Relaxed structures: W3GeSi5

In W3GeSi5, one Si atom in 15 (site 1 of 5) was replaced by Al, Ga or As. All runs used one cell of 27 atoms, in which the atoms and the lattice relaxed.

Al substituting for Si (site 1 of 5) in W3GeSi5 (Cm), 1 in 15, relaxed in PBEsol (VASP):
27
Lattice="4.2756 4.8299 0.0177 -4.2756 4.8299 -0.0177 -3.6859 0 8.9434" pbc="T T T"
W 0.018 3.199 0.008
W 4.234 4.83 0.033
W 0.018 6.46 0.008
Si -1.828 1.628 1.039
Al -1.85 4.83 1.024
Si -1.828 8.032 1.039
Si 0.592 1.605 1.991
Si 0.566 4.83 1.978
Si 0.592 8.055 1.991
W -1.216 3.195 3.019
W 3.033 4.83 3
W -1.216 6.465 3.019
Si 1.214 3.223 3.983
Si -3.051 4.83 3.951
Si 1.214 6.437 3.983
Si -0.629 1.607 4.958
Si -0.629 4.83 4.962
Si -0.629 8.053 4.958
W -2.466 3.224 5.927
W 1.813 4.83 5.942
W -2.466 6.436 5.927
Si -4.264 1.611 6.919
Si -4.263 4.83 6.935
Si -4.264 8.049 6.919
Ge -6.125 3.228 7.95
Ge -6.125 6.432 7.95
Ge -1.851 4.83 7.963

Ga substituting for Si (site 1 of 5) in W3GeSi5 (Cm), 1 in 15, relaxed in PBEsol (VASP):
27
Lattice="4.2755 4.8306 0.0174 -4.2755 4.8306 -0.0174 -3.6862 0 8.9475" pbc="T T T"
W 0.018 3.197 0.008
W 4.23 4.831 0.029
W 0.018 6.464 0.008
Si -1.827 1.624 1.039
Ga -1.852 4.831 1.025
Si -1.827 8.038 1.039
Si 0.588 1.61 1.995
Si 0.574 4.831 1.984
Si 0.588 8.051 1.995
W -1.219 3.196 3.022
W 3.037 4.831 3.002
W -1.219 6.466 3.022
Si -3.062 1.609 3.969
Si 1.214 3.222 3.986
Si -3.052 4.831 3.957
Si -0.629 1.607 4.961
Si -0.63 4.831 4.962
Si -0.629 8.054 4.961
W -2.466 3.225 5.928
W 1.813 4.831 5.946
W -2.466 6.437 5.928
Si -4.263 1.61 6.922
Si -4.262 4.831 6.936
Si -4.263 8.052 6.922
Ge -6.124 3.222 7.947
Ge -6.124 6.439 7.947
Ge -1.852 4.831 7.966

As substituting for Si (site 1 of 5) in W3GeSi5 (Cm), 1 in 15, relaxed in PBEsol (VASP):
27
Lattice="4.2683 4.8478 0.0137 -4.2683 4.8478 -0.0137 -3.6879 0 8.9605" pbc="T T T"
W -0.004 3.228 0.029
W 4.253 4.848 0.035
W -0.004 6.468 0.029
Si -1.817 1.61 1.031
As -1.824 4.848 1.032
Si -1.817 8.086 1.031
Si 0.559 1.65 2.021
Si 0.639 4.848 2.018
Si 0.559 8.046 2.021
W -1.235 3.236 2.996
W -5.494 4.848 2.979
W -1.235 6.46 2.996
Si -3.056 1.618 3.987
Si -3.064 4.848 3.986
Si -3.056 8.078 3.987
Si -0.635 1.614 4.97
Si -0.637 4.848 4.967
Si -0.635 8.081 4.97
W -2.467 3.235 5.932
W -2.467 6.46 5.932
W 1.806 4.848 5.953
Si -4.261 1.609 6.934
Si -4.258 4.848 6.929
Si -4.261 8.086 6.934
Ge -1.858 1.646 7.934
Ge -1.858 8.049 7.934
Ge -1.853 4.848 7.971
